Orthorhombic NiAg3 from first principles

NiAg3 was derived from PdAg3 (Pnnm; itself made from Ag by substitution) by replacing Pd by Ni.

PBE: plane-wave DFT (VASP), gave the structure
PET-OMat-S: machine-learned potential, relaxed for itself

Computing times, on virtual CPUs of a shared server
Method | k-points | One run
PBE (VASP) | 8×4×13 | 2.1 min on 6 CPUs
PET-OMat-S | n/a | under 1 s on 1 CPU
One run is the wall time to compute the 8-atom cell from scratch, at fixed geometry with those k-points, plus any analysis of its bands, orbitals and charges, which differs between methods.

The density of states is a broadened average over interpolated bands, and can be 20% or more from the value at the Fermi level itself. The properties listed below are for a state with no moment on Ni.

Orthorhombic, Pnnm (No. 58), with a = 4.841 Å, b = 9.275 Å, c = 2.861 Å
Ni 2c (0, 1/2, 0)
Ag 2a (0, 0, 0), 4g (0.635, 0.239, 0)

Property | PBE | PET-OMat-S
Formation energy (eV/atom) | 0.173 | 0.167
Volume per atom (Å³) | 16.06 | 15.99
Bulk modulus (GPa) | n/a | 107
Density of states at E_F (states/eV per atom) | 0.60 | n/a

It has no band gap in PBE, and the states at the Fermi level are mainly Ni d.

At 0 K, PET-OMat-S finds a vibration that is very soft or unstable. In PBE it is unstable against its elements.